Relaxed structures: Cd5HgS3Te3

In Cd5HgS3Te3, one Te atom in 9 (site 2 of 3) was replaced by Sb, I or Bi. All runs used one cell of 36 atoms, in which the atoms and the lattice relaxed.

Cd5HgS3Te3 (P3m1), relaxed in PBEsol (GPAW):
{"group": "P3m1", "cell": {"a": 4.346, "c": 21.424}, "sites": [["Cd", "1a", 0, 0, 0.168], ["Cd", "1a", 0, 0, 0.8363], ["Cd", "1c", "2/3", "1/3", 0.3524], ["Cd", "1c", "2/3", "1/3", 0.6532], ["Cd", "1c", "2/3", "1/3", 0.9853], ["Hg", "1a", 0, 0, 0.5034], ["S", "1a", 0, 0, 0.3828], ["S", "1c", "2/3", "1/3", 0.5359], ["S", "1c", "2/3", "1/3", 0.8683], ["Te", "1a", 0, 0, 0.0383], ["Te", "1a", 0, 0, 0.7056], ["Te", "1c", "2/3", "1/3", 0.2204]]}

Sb substituting for Te (site 2 of 3) in Cd5HgS3Te3 (P3m1), 1 in 9, spin-polarized, relaxed in PBEsol (GPAW):
{"group": "P31m", "cell": {"a": 7.49, "c": 21.59}, "sites": [["Cd", "1a", 0, 0, 0.0145], ["Cd", "1a", 0, 0, 0.3482], ["Cd", "1a", 0, 0, 0.6493], ["Cd", "2b", "1/3", "2/3", 0.016], ["Cd", "2b", "1/3", "2/3", 0.3467], ["Cd", "2b", "1/3", "2/3", 0.6474], ["Cd", "3c", 0, 0.325, 0.8334], ["Cd", "3c", 0, 0.3325, 0.1638], ["Hg", "3c", 0, 0.3346, 0.497], ["S", "1a", 0, 0, 0.1309], ["S", "1a", 0, 0, 0.4639], ["S", "2b", "1/3", "2/3", 0.132], ["S", "2b", "1/3", "2/3", 0.4626], ["S", "3c", 0, 0.335, 0.616], ["Sb", "1a", 0, 0, 0.7769], ["Te", "2b", "1/3", "2/3", 0.7799], ["Te", "3c", 0, 0.3323, 0.2937], ["Te", "3c", 0, 0.3349, 0.9619]]}

I substituting for Te (site 2 of 3) in Cd5HgS3Te3 (P3m1), 1 in 9, relaxed in PBEsol (GPAW) (doubtful):
{"group": "P31m", "cell": {"a": 7.566, "c": 21.435}, "sites": [["Cd", "1a", 0, 0, 0.3702], ["Cd", "1a", 0, 0, 0.6515], ["Cd", "1a", 0, 0, 0.9829], ["Cd", "2b", "1/3", "2/3", 0.3588], ["Cd", "2b", "1/3", "2/3", 0.6533], ["Cd", "2b", "1/3", "2/3", 0.9827], ["Cd", "3c", 0, 0.6438, 0.1638], ["Cd", "3c", 0, 0.6668, 0.8352], ["Hg", "3c", 0, 0.6644, 0.5072], ["I", "1a", 0, 0, 0.2193], ["S", "1a", 0, 0, 0.5334], ["S", "1a", 0, 0, 0.867], ["S", "2b", "1/3", "2/3", 0.5353], ["S", "2b", "1/3", "2/3", 0.8666], ["S", "3c", 0, 0.6661, 0.3826], ["Te", "2b", "1/3", "2/3", 0.2229], ["Te", "3c", 0, 0.6669, 0.0359], ["Te", "3c", 0, 0.6678, 0.7042]]}

Bi substituting for Te (site 2 of 3) in Cd5HgS3Te3 (P3m1), 1 in 9, spin-polarized, relaxed in PBEsol (GPAW):
{"group": "P31m", "cell": {"a": 7.499, "c": 21.634}, "sites": [["Bi", "1a", 0, 0, 0.7749], ["Cd", "1a", 0, 0, 0.0149], ["Cd", "1a", 0, 0, 0.3486], ["Cd", "1a", 0, 0, 0.6438], ["Cd", "2b", "1/3", "2/3", 0.0174], ["Cd", "2b", "1/3", "2/3", 0.3457], ["Cd", "2b", "1/3", "2/3", 0.647], ["Cd", "3c", 0, 0.3305, 0.8353], ["Cd", "3c", 0, 0.332, 0.1646], ["Hg", "3c", 0, 0.3361, 0.4957], ["S", "1a", 0, 0, 0.1311], ["S", "1a", 0, 0, 0.4644], ["S", "2b", "1/3", "2/3", 0.133], ["S", "2b", "1/3", "2/3", 0.4617], ["S", "3c", 0, 0.3367, 0.6149], ["Te", "2b", "1/3", "2/3", 0.7797], ["Te", "3c", 0, 0.3313, 0.294], ["Te", "3c", 0, 0.3356, 0.9633]]}
